Crystal record: Sb2Ga2PAs3 (Cm)

Sb2Ga2PAs3 was modelled from In2Ga2PAs3 (Cm; itself made from GaAs by substitution) by replacing In by Sb.

VASP relaxed the cell in PBEsol, with PBE PAW potentials (P, Ga_d, As, Sb), a 450 eV cutoff, Gaussian smearing of 0.1 eV. A copy was also relaxed with the machine-learned potential SevenNet-0.

Computing times, on virtual CPUs of a shared server
Method | k-points | One run
PBEsol (VASP) | 10×10×6 | 3.2 min on 4 CPUs
SevenNet-0 | n/a | under 1 s on 1 CPU
One run is the wall time to compute the 8-atom cell from scratch, at fixed geometry with those k-points, plus any analysis of its bands, orbitals and charges, which differs between methods.

An atom moved by 0.8 Å as the cell relaxed, so its bonds may not be those that it was built with. The cell's proportions changed by 41% as it relaxed. The density of states is a broadened average over interpolated bands, and can be 20% or more from the value at the Fermi level itself. The orbitals' densities at the program's own Fermi level add up to more than the PBEsol density of states. Two such values in three are over 10% too low, and some by half. The formation energy's elemental references include orthorhombic P.

Property | Method and value
Formation energy (eV/atom) | PBEsol gives −0.062, SevenNet-0 gives −0.091
Volume per atom (Å³) | PBEsol gives 23.62, SevenNet-0 gives 25.40
Bulk modulus (GPa) | SevenNet-0 gives 47
Density of states at E_F (states/eV per atom) | PBEsol gives 0.10

It has no band gap in PBEsol.

At 0 K, SevenNet-0 finds no imaginary vibration in a supercell of 64 atoms.

The crystal is monoclinic (Cm). Its primitive cell in POSCAR format:
Sb2Ga2PAs3
1.0
7.6242 -1.9933 -0.9555
7.6242 1.9933 -0.9555
-2.308 0 6.5052
P Ga As Sb
1 2 3 2
Direct
0.4325 0.4325 0.7037
0.9913 0.9913 0.919
0.492 0.492 0.4388
0.6738 0.6738 0.6125
0.174 0.174 0.1109
0.9323 0.9323 0.2024
0.2774 0.2774 0.8816
0.7766 0.7766 0.3811